Relaxed structures: CoAl7

In CoAl7, one Co atom in 4 was replaced by Mn or Ni. All runs used one cell of 32 atoms, in which the atoms and the lattice relaxed.

CoAl7 (P-1), relaxed in PBEsol (VASP):
{"group": "P-1", "cell": {"a": 2.831, "b": 4.695, "c": 9.083, "alpha": 95.41, "beta": 98.7, "gamma": 90.1}, "sites": [["Al", "1d", 0.5, 0, 0], ["Al", "2i", 0.1207, 0.8788, 0.2441], ["Al", "2i", 0.2504, 0.254, 0.501], ["Al", "2i", 0.3891, 0.61, 0.7746], ["Co", "1c", 0, 0.5, 0]]}

Mn substituting for Co in CoAl7 (P-1), 1 in 4, spin-polarized, relaxed in PBEsol (VASP):
{"group": "P-1", "cell": {"a": 7.354, "b": 7.362, "c": 9.121, "alpha": 79.55, "beta": 86.42, "gamma": 79.93}, "sites": [["Al", "2i", 0.0417, 0.6507, 0.2259], ["Al", "2i", 0.0645, 0.8107, 0.5007], ["Al", "2i", 0.0958, 0.9705, 0.7557], ["Al", "2i", 0.1198, 0.1296, 0.0017], ["Al", "2i", 0.1575, 0.2805, 0.2461], ["Al", "2i", 0.1853, 0.4405, 0.4999], ["Al", "2i", 0.2079, 0.5992, 0.7737], ["Al", "2i", 0.2854, 0.9038, 0.2309], ["Al", "2i", 0.3138, 0.0617, 0.5004], ["Al", "2i", 0.342, 0.2205, 0.7544], ["Al", "2i", 0.3693, 0.3804, 0.0018], ["Al", "2i", 0.4088, 0.5343, 0.244], ["Al", "2i", 0.4361, 0.6887, 0.5006], ["Al", "2i", 0.4624, 0.8437, 0.7695], ["Co", "1c", 0, 0.5, 0], ["Co", "2i", 0.2523, 0.7543, 0.9991], ["Mn", "1d", 0.5, 0, 0]]}

Ni substituting for Co in CoAl7 (P-1), 1 in 4, relaxed in PBEsol (VASP):
{"group": "P-1", "cell": {"a": 7.341, "b": 7.354, "c": 9.118, "alpha": 79.87, "beta": 86.03, "gamma": 79.78}, "sites": [["Al", "2i", "1/24", 0.6512, 0.2255], ["Al", "2i", 0.0644, 0.8112, 0.4999], ["Al", "2i", 0.0943, 0.9708, 0.7553], ["Al", "2i", 0.1206, 0.1279, 0.0006], ["Al", "2i", 0.1584, 0.2795, 0.2452], ["Al", "2i", 0.1855, 0.4399, 0.4999], ["Al", "2i", 0.2085, 0.5992, 0.7744], ["Al", "2i", 0.2887, 0.9031, 0.2269], ["Al", "2i", 0.3146, 0.0604, 0.4998], ["Al", "2i", 0.3415, 0.2205, 0.7541], ["Al", "2i", 0.3716, 0.3795, 0.0005], ["Al", "2i", 0.4088, 0.5323, 0.2447], ["Al", "2i", 0.4359, 0.6891, 0.5012], ["Al", "2i", 0.4606, 0.8459, 0.7739], ["Co", "1c", 0, 0.5, 0], ["Co", "2i", 0.2522, 0.7512, 0.0004], ["Ni", "1d", 0.5, 0, 0]]}
